Relaxed structures: Ta2Nb4AsP5

A uniaxial stress strained Ta2Nb4AsP5 along [001]. Positive strain is tensile. Indices refer to the conventional cell of the ordered crystal (Imm2). On the tetragonal axes of the simpler crystal in which P and As aren't told apart, [001] is of the type <001>. The atoms and the rest of the lattice relaxed, so that the only stress is the imposed one.

Ta2Nb4AsP5 (Imm2), relaxed in r2SCAN (VASP):
{"group": "Imm2", "cell": {"a": 3.345, "b": 3.354, "c": 34.55}, "sites": [["As", "2b", 0, 0.5, 0.889], ["Nb", "2a", 0, 0, 0.5013], ["Nb", "2a", 0, 0, 0.831], ["Nb", "2b", 0, 0.5, 0.0839], ["Nb", "2b", 0, 0.5, 0.7486], ["P", "2a", 0, 0, 0.304], ["P", "2a", 0, 0, 0.6392], ["P", "2a", 0, 0, 0.974], ["P", "2b", 0, 0.5, 0.2213], ["P", "2b", 0, 0.5, 0.5565], ["Ta", "2a", 0, 0, 0.1664], ["Ta", "2b", 0, 0.5, 0.4194]]}

Ta2Nb4AsP5 (Imm2), relaxed in PBEsol (VASP):
{"group": "Imm2", "cell": {"a": 3.329, "b": 3.341, "c": 34.067}, "sites": [["As", "2b", 0, 0.5, 0.889], ["Nb", "2a", 0, 0, 0.5013], ["Nb", "2a", 0, 0, 0.8308], ["Nb", "2b", 0, 0.5, 0.0837], ["Nb", "2b", 0, 0.5, 0.7485], ["P", "2a", 0, 0, 0.3041], ["P", "2a", 0, 0, 0.6392], ["P", "2a", 0, 0, 0.9743], ["P", "2b", 0, 0.5, 0.2215], ["P", "2b", 0, 0.5, 0.5567], ["Ta", "2a", 0, 0, 0.1663], ["Ta", "2b", 0, 0.5, 0.4194]]}

Ta2Nb4AsP5 (Imm2), +1% uniaxial strain along [001], relaxed in r2SCAN (VASP):
{"group": "Imm2", "cell": {"a": 3.338, "b": 3.345, "c": 34.894}, "sites": [["As", "2a", 0, 0, 0.8889], ["Nb", "2a", 0, 0, 0.084], ["Nb", "2a", 0, 0, 0.7487], ["Nb", "2b", 0, 0.5, 0.5014], ["Nb", "2b", 0, 0.5, 0.831], ["P", "2a", 0, 0, 0.2212], ["P", "2a", 0, 0, 0.5565], ["P", "2b", 0, 0.5, 0.3039], ["P", "2b", 0, 0.5, 0.6391], ["P", "2b", 0, 0.5, 0.9739], ["Ta", "2a", 0, 0, 0.4195], ["Ta", "2b", 0, 0.5, 0.1665]]}

Ta2Nb4AsP5 (Imm2), +1% uniaxial strain along [001], relaxed in PBEsol (VASP):
{"group": "Imm2", "cell": {"a": 3.321, "b": 3.33, "c": 34.408}, "sites": [["As", "2b", 0, 0.5, 0.8889], ["Nb", "2a", 0, 0, 0.5013], ["Nb", "2a", 0, 0, 0.8309], ["Nb", "2b", 0, 0.5, 0.0838], ["Nb", "2b", 0, 0.5, 0.7486], ["P", "2a", 0, 0, 0.3039], ["P", "2a", 0, 0, 0.6391], ["P", "2a", 0, 0, 0.9742], ["P", "2b", 0, 0.5, 0.2214], ["P", "2b", 0, 0.5, 0.5566], ["Ta", "2a", 0, 0, 0.1663], ["Ta", "2b", 0, 0.5, 0.4196]]}

Ta2Nb4AsP5 (Imm2), +2% uniaxial strain along [001], relaxed in r2SCAN (VASP):
{"group": "Imm2", "cell": {"a": 3.331, "b": 3.336, "c": 35.239}, "sites": [["As", "2b", 0, 0.5, 0.8889], ["Nb", "2a", 0, 0, 0.5015], ["Nb", "2a", 0, 0, 0.8311], ["Nb", "2b", 0, 0.5, 0.0841], ["Nb", "2b", 0, 0.5, 0.7487], ["P", "2a", 0, 0, 0.3037], ["P", "2a", 0, 0, 0.639], ["P", "2a", 0, 0, 0.9738], ["P", "2b", 0, 0.5, 0.2211], ["P", "2b", 0, 0.5, 0.5564], ["Ta", "2a", 0, 0, 0.1666], ["Ta", "2b", 0, 0.5, 0.4197]]}

Ta2Nb4AsP5 (Imm2), +2% uniaxial strain along [001], relaxed in PBEsol (VASP):
{"group": "Imm2", "cell": {"a": 3.314, "b": 3.32, "c": 34.748}, "sites": [["As", "2b", 0, 0.5, 0.8887], ["Nb", "2a", 0, 0, 0.5015], ["Nb", "2a", 0, 0, 0.8309], ["Nb", "2b", 0, 0.5, 0.084], ["Nb", "2b", 0, 0.5, 0.7487], ["P", "2a", 0, 0, 0.3038], ["P", "2a", 0, 0, 0.639], ["P", "2a", 0, 0, 0.9741], ["P", "2b", 0, 0.5, 0.2213], ["P", "2b", 0, 0.5, 0.5565], ["Ta", "2a", 0, 0, 0.1665], ["Ta", "2b", 0, 0.5, 0.4196]]}

Ta2Nb4AsP5 (Imm2), +3% uniaxial strain along [001], relaxed in r2SCAN (VASP):
{"group": "Imm2", "cell": {"a": 3.323, "b": 3.326, "c": 35.585}, "sites": [["As", "2b", 0, 0.5, 0.8888], ["Nb", "2a", 0, 0, 0.5016], ["Nb", "2a", 0, 0, 0.8311], ["Nb", "2b", 0, 0.5, 0.0842], ["Nb", "2b", 0, 0.5, 0.7488], ["P", "2a", 0, 0, 0.3036], ["P", "2a", 0, 0, 0.639], ["P", "2a", 0, 0, 0.9738], ["P", "2b", 0, 0.5, 0.221], ["P", "2b", 0, 0.5, 0.5563], ["Ta", "2a", 0, 0, 0.1667], ["Ta", "2b", 0, 0.5, 0.4199]]}

Ta2Nb4AsP5 (Imm2), +3% uniaxial strain along [001], relaxed in PBEsol (VASP):
{"group": "Imm2", "cell": {"a": 3.306, "b": 3.31, "c": 35.089}, "sites": [["As", "2b", 0, 0.5, 0.8886], ["Nb", "2a", 0, 0, 0.5016], ["Nb", "2a", 0, 0, 0.831], ["Nb", "2b", 0, 0.5, 0.0841], ["Nb", "2b", 0, 0.5, 0.7487], ["P", "2a", 0, 0, 0.3036], ["P", "2a", 0, 0, 0.6389], ["P", "2a", 0, 0, 0.9741], ["P", "2b", 0, 0.5, 0.2212], ["P", "2b", 0, 0.5, 0.5565], ["Ta", "2a", 0, 0, 0.1666], ["Ta", "2b", 0, 0.5, 0.4198]]}

Ta2Nb4AsP5 (Imm2), +3% uniaxial strain along [001], other dimensions held, relaxed in r2SCAN (VASP):
{"group": "Imm2", "cell": {"a": 3.345, "b": 3.355, "c": 35.585}, "sites": [["As", "2a", 0, 0, 0.8889], ["Nb", "2a", 0, 0, 0.0841], ["Nb", "2a", 0, 0, 0.7487], ["Nb", "2b", 0, 0.5, 0.5015], ["Nb", "2b", 0, 0.5, 0.8311], ["P", "2a", 0, 0, 0.221], ["P", "2a", 0, 0, 0.5564], ["P", "2b", 0, 0.5, 0.3037], ["P", "2b", 0, 0.5, 0.639], ["P", "2b", 0, 0.5, 0.9738], ["Ta", "2a", 0, 0, 0.4198], ["Ta", "2b", 0, 0.5, 0.1667]]}

Ta2Nb4AsP5 (Imm2), +3% uniaxial strain along [001], other dimensions held, relaxed in PBEsol (VASP):
{"group": "Imm2", "cell": {"a": 3.329, "b": 3.341, "c": 35.089}, "sites": [["As", "2b", 0, 0.5, 0.8888], ["Nb", "2a", 0, 0, 0.5016], ["Nb", "2a", 0, 0, 0.8309], ["Nb", "2b", 0, 0.5, 0.084], ["Nb", "2b", 0, 0.5, 0.7487], ["P", "2a", 0, 0, 0.3037], ["P", "2a", 0, 0, 0.639], ["P", "2a", 0, 0, 0.9741], ["P", "2b", 0, 0.5, 0.2212], ["P", "2b", 0, 0.5, 0.5565], ["Ta", "2a", 0, 0, 0.1665], ["Ta", "2b", 0, 0.5, 0.4197]]}
